Relaxed structures: HfSiSe

Films of HfSiSe with (100) faces were cut to different thicknesses. Each has the bulk's composition, and bare surfaces. The in-plane lattice was held at the bulk's, and all atoms relaxed.

HfSiSe (P4/nmm), relaxed in PBE (Quantum ESPRESSO) (doubtful):
{"group": "P4/nmm", "origin": 2, "cell": {"a": 3.553, "c": 9.229}, "sites": [["Hf", "2c", 0.25, 0.25, 0.7677], ["Se", "2c", 0.25, 0.25, 0.3566], ["Si", "2a", 0.25, 0.75, 0]]}

The (100) surface of HfSiSe (P4/nmm), 3.6 Å film, relaxed in PBE (Quantum ESPRESSO):
6
Lattice="3.5539 0 0 0 9.2191 0 0 0 14.7753" pbc="T T F"
Se 0 3.579 5.879
Si 1.777 8.932 6.592
Hf 1.777 2.273 7.157
Hf 0 6.947 7.618
Si 0 0.288 8.184
Se 1.777 5.641 8.897

The (100) surface of HfSiSe (P4/nmm), 5.3 Å film, relaxed in PBE (Quantum ESPRESSO):
9
Lattice="3.5539 0 0 0 9.2191 0 0 0 16.5506" pbc="T T F"
Se 0 3.415 6.456
Si 1.777 9.106 6.542
Hf 0 6.993 6.753
Si 0 0.061 8.275
Hf 1.777 2.494 8.275
Se 1.777 5.66 8.275
Hf 0 6.993 9.798
Si 1.777 9.106 10.008
Se 0 3.415 10.095

The (100) surface of HfSiSe (P4/nmm), 7.1 Å film, relaxed in PBE (Quantum ESPRESSO):
12
Lattice="3.5539 0 0 0 9.2191 0 0 0 18.3259" pbc="T T F"
Se 0 3.721 6.327
Si 1.777 8.799 6.52
Hf 0 6.705 7.002
Hf 1.777 2.16 7.77
Si 0 9.128 8.176
Se 1.777 5.955 8.766
Se 0 3.264 9.56
Si 1.777 0.091 10.15
Hf 0 7.059 10.556
Hf 1.777 2.514 11.324
Si 0 0.42 11.806
Se 1.777 5.498 11.999

The (100) surface of HfSiSe (P4/nmm), 8.9 Å film, relaxed in PBE (Quantum ESPRESSO):
15
Lattice="3.5539 0 0 0 9.2191 0 0 0 20.1012" pbc="T T F"
Se 0 3.324 6.45
Si 1.777 9.094 6.459
Hf 0 7.063 6.752
Hf 1.777 2.282 8.11
Si 0 0.038 8.211
Se 1.777 5.837 8.332
Si 1.777 0.073 10.051
Se 0 3.242 10.051
Hf 0 7.09 10.051
Se 1.777 5.837 11.769
Si 0 0.038 11.89
Hf 1.777 2.282 11.991
Hf 0 7.063 13.349
Si 1.777 9.094 13.642
Se 0 3.324 13.651
